Relaxed structures: CoPd2AuIn2

In CoPd2AuIn2, every Pd atom was replaced by Ni, Cu or Ag. Each began in the structure of CoPd2AuIn2, and the atoms and the lattice relaxed within its symmetry.

CoPd2AuIn2 (P-4m2), spin-polarized, unstable to distortion according to a learned potential, relaxed in PBEsol:
{"group": "P-4m2", "cell": {"a": 3.847, "c": 6.837}, "sites": [["Au", "1b", 0.5, 0.5, 0], ["Co", "1a", 0, 0, 0], ["In", "2g", 0, 0.5, 0.7018], ["Pd", "2g", 0, 0.5, 0.3101]]}

CoPd2AuIn2 (P-4m2), spin-polarized, unstable to distortion according to a learned potential, relaxed in HSE06:
{"group": "P-4m2", "cell": {"a": 3.887, "c": 7.035}, "sites": [["Au", "1b", 0.5, 0.5, 0], ["Co", "1a", 0, 0, 0], ["In", "2g", 0, 0.5, 0.6982], ["Pd", "2g", 0, 0.5, 0.3144]]}

CoNi2AuIn2 (P-4m2), spin-polarized, not the ground state, relaxed in r2SCAN:
{"group": "P-4m2", "cell": {"a": 3.774, "c": 6.675}, "sites": [["Au", "1b", 0.5, 0.5, 0], ["Co", "1a", 0, 0, 0], ["In", "2g", 0, 0.5, 0.6571], ["Ni", "2g", 0, 0.5, 0.2651]]}

CoNi2AuIn2 (P-4m2), spin-polarized, not the ground state, relaxed in PBEsol:
{"group": "P-4m2", "cell": {"a": 3.74, "c": 6.567}, "sites": [["Au", "1b", 0.5, 0.5, 0], ["Co", "1a", 0, 0, 0], ["In", "2g", 0, 0.5, 0.6594], ["Ni", "2g", 0, 0.5, 0.2624]]}

CoNi2AuIn2 (P-4m2), spin-polarized, not the ground state, relaxed in HSE06:
{"group": "P-4m2", "cell": {"a": 3.764, "c": 6.785}, "sites": [["Au", "1b", 0.5, 0.5, 0], ["Co", "1a", 0, 0, 0], ["In", "2g", 0, 0.5, 0.6661], ["Ni", "2g", 0, 0.5, 0.2808]]}

CoCu2AuIn2 (P-4m2), relaxed in PBEsol:
{"group": "P-4m2", "cell": {"a": 3.838, "c": 6.459}, "sites": [["Au", "1b", 0.5, 0.5, 0], ["Co", "1a", 0, 0, 0], ["Cu", "2g", 0, 0.5, 0.2651], ["In", "2g", 0, 0.5, 0.672]]}

CoCu2AuIn2 (P-4m2), relaxed in HSE06:
{"group": "P-4m2", "cell": {"a": 3.908, "c": 6.449}, "sites": [["Au", "1b", 0.5, 0.5, 0], ["Co", "1a", 0, 0, 0], ["Cu", "2g", 0, 0.5, 0.2696], ["In", "2g", 0, 0.5, 0.6823]]}

CoAg2AuIn2 (P-4m2), unstable to distortion according to a learned potential, relaxed in PBEsol:
{"group": "P-4m2", "cell": {"a": 4.018, "c": 6.685}, "sites": [["Ag", "2g", 0, 0.5, 0.2989], ["Au", "1b", 0.5, 0.5, 0], ["Co", "1a", 0, 0, 0], ["In", "2g", 0, 0.5, 0.7131]]}

CoAg2AuIn2 (P-4m2), unstable to distortion according to a learned potential, relaxed in HSE06:
{"group": "P-4m2", "cell": {"a": 4.081, "c": 6.734}, "sites": [["Ag", "2g", 0, 0.5, 0.3089], ["Au", "1b", 0.5, 0.5, 0], ["Co", "1a", 0, 0, 0], ["In", "2g", 0, 0.5, 0.7271]]}

CoAg2AuIn2 (P-4m2), held on the lattice of CoPd2AuIn2, relaxed in r2SCAN:
{"group": "P-4m2", "cell": {"a": 3.887, "c": 6.963}, "sites": [["Ag", "2g", 0, 0.5, 0.3192], ["Au", "1b", 0.5, 0.5, 0], ["Co", "1a", 0, 0, 0], ["In", "2g", 0, 0.5, 0.7217]]}

CoAg2AuIn2 (P-4m2), held on the lattice of CoPd2AuIn2, relaxed in PBEsol:
{"group": "P-4m2", "cell": {"a": 3.847, "c": 6.837}, "sites": [["Ag", "2g", 0, 0.5, 0.31], ["Au", "1b", 0.5, 0.5, 0], ["Co", "1a", 0, 0, 0], ["In", "2g", 0, 0.5, 0.7123]]}

CoAg2AuIn2 (P-4m2), held on the lattice of CoPd2AuIn2, relaxed in HSE06:
{"group": "P-4m2", "cell": {"a": 3.888, "c": 7.036}, "sites": [["Ag", "2g", 0, 0.5, 0.3328], ["Au", "1b", 0.5, 0.5, 0], ["Co", "1a", 0, 0, 0], ["In", "2g", 0, 0.5, 0.7341]]}
